Relaxed structures: Hf4AuGeN2

In Hf4AuGeN2, one Au atom in 4 was replaced by Ga or As. All runs used one cell of 32 atoms, in which the atoms and the lattice relaxed.

Hf4AuGeN2 (P-6m2), relaxed in r2SCAN:
{"group": "P-6m2", "cell": {"a": 3.245, "c": 13.594}, "sites": [["Au", "1a", 0, 0, 0], ["Ge", "1d", "1/3", "2/3", 0.5], ["Hf", "2g", 0, 0, 0.3464], ["Hf", "2h", "1/3", "2/3", 0.1625], ["N", "2i", "2/3", "1/3", 0.2525]]}

Hf4AuGeN2 (P-6m2), relaxed in PBEsol:
{"group": "P-6m2", "cell": {"a": 3.22, "c": 13.554}, "sites": [["Au", "1a", 0, 0, 0], ["Ge", "1f", "2/3", "1/3", 0.5], ["Hf", "2g", 0, 0, 0.3456], ["Hf", "2i", "2/3", "1/3", 0.1625], ["N", "2h", "1/3", "2/3", 0.2525]]}

Hf4AuGeN2 (P-6m2), relaxed in r2SCAN+SOC:
{"group": "P-6m2", "cell": {"a": 3.243, "c": 13.57}, "sites": [["Au", "1a", 0, 0, 0], ["Ge", "1f", "2/3", "1/3", 0.5], ["Hf", "2g", 0, 0, 0.3461], ["Hf", "2i", "2/3", "1/3", 0.162], ["N", "2h", "1/3", "2/3", 0.2521]]}

Ga substituting for Au in Hf4AuGeN2 (P-6m2), 1 in 4, relaxed in r2SCAN:
{"group": "P-6m2", "cell": {"a": 6.485, "c": 13.6}, "sites": [["Au", "3j", 0.0032, 0.5016, 0], ["Ga", "1a", 0, 0, 0], ["Ge", "1f", "2/3", "1/3", 0.5], ["Ge", "3k", 0.1666, 0.3331, 0.5], ["Hf", "2g", 0, 0, 0.3465], ["Hf", "2i", "2/3", "1/3", 0.1614], ["Hf", "6n", 0.0002, 0.5001, 0.346], ["Hf", "6n", 0.1672, 0.3345, 0.1637], ["N", "2h", "1/3", "2/3", 0.2521], ["N", "6n", 0.334, 0.167, 0.2523]]}

Ga substituting for Au in Hf4AuGeN2 (P-6m2), 1 in 4, relaxed in PBEsol:
{"group": "P-6m2", "cell": {"a": 6.43, "c": 13.582}, "sites": [["Au", "3j", 0.0026, 0.5013, 0], ["Ga", "1a", 0, 0, 0], ["Ge", "1f", "2/3", "1/3", 0.5], ["Ge", "3k", 0.1667, 0.3334, 0.5], ["Hf", "2g", 0, 0, 0.3457], ["Hf", "2i", "2/3", "1/3", 0.1616], ["Hf", "6n", 0.0002, 0.5001, 0.3451], ["Hf", "6n", 0.1671, 0.3343, 0.1639], ["N", "2h", "1/3", "2/3", 0.2523], ["N", "6n", 0.3338, 0.1669, 0.2524]]}

Ga substituting for Au in Hf4AuGeN2 (P-6m2), 1 in 4, relaxed in r2SCAN+SOC:
{"group": "P-6m2", "cell": {"a": 6.481, "c": 13.579}, "sites": [["Au", "3j", 0.004, 0.502, 0], ["Ga", "1a", 0, 0, 0], ["Ge", "1f", "2/3", "1/3", 0.5], ["Ge", "3k", 0.1666, 0.3332, 0.5], ["Hf", "2g", 0, 0, 0.3463], ["Hf", "2i", "2/3", "1/3", 0.1606], ["Hf", "6n", 0.0002, 0.5001, 0.3458], ["Hf", "6n", 0.1673, 0.3346, 0.1634], ["N", "2h", "1/3", "2/3", 0.2518], ["N", "6n", 0.3341, 0.1671, 0.2519]]}

As substituting for Au in Hf4AuGeN2 (P-6m2), 1 in 4, relaxed in r2SCAN:
{"group": "P-6m2", "cell": {"a": 6.528, "c": 13.429}, "sites": [["As", "1a", 0, 0, 0], ["Au", "3j", 0.5045, 0.0091, 0], ["Ge", "1f", "2/3", "1/3", 0.5], ["Ge", "3k", 0.1678, 0.3357, 0.5], ["Hf", "2g", 0, 0, 0.3461], ["Hf", "2i", "2/3", "1/3", 0.1662], ["Hf", "6n", 0.1679, 0.3358, 0.1602], ["Hf", "6n", 0.5002, 0.0004, 0.3456], ["N", "2h", "1/3", "2/3", 0.2513], ["N", "6n", 0.3293, 0.1647, 0.2513]]}

As substituting for Au in Hf4AuGeN2 (P-6m2), 1 in 4, relaxed in PBEsol:
{"group": "P-6m2", "cell": {"a": 6.467, "c": 13.428}, "sites": [["As", "1a", 0, 0, 0], ["Au", "3j", 0.5039, 0.0078, 0], ["Ge", "1f", "2/3", "1/3", 0.5], ["Ge", "3k", 0.1678, 0.3357, 0.5], ["Hf", "2g", 0, 0, 0.3454], ["Hf", "2i", "2/3", "1/3", 0.1653], ["Hf", "6n", 0.1677, 0.3354, 0.1604], ["Hf", "6n", 0.5, 0.0001, 0.3446], ["N", "2h", "1/3", "2/3", 0.2512], ["N", "6n", 0.3302, 0.1651, 0.2514]]}

As substituting for Au in Hf4AuGeN2 (P-6m2), 1 in 4, relaxed in r2SCAN+SOC:
{"group": "P-6m2", "cell": {"a": 6.524, "c": 13.408}, "sites": [["As", "1a", 0, 0, 0], ["Au", "3j", 0.5047, 0.0095, 0], ["Ge", "1f", "2/3", "1/3", 0.5], ["Ge", "3k", 0.1679, 0.3358, 0.5], ["Hf", "2g", 0, 0, 0.3459], ["Hf", "2i", "2/3", "1/3", 0.1656], ["Hf", "6n", 0.1679, 0.3359, 0.1597], ["Hf", "6n", 0.5002, 0.0004, 0.3454], ["N", "2h", "1/3", "2/3", 0.2508], ["N", "6n", 0.3293, 0.1647, 0.2509]]}
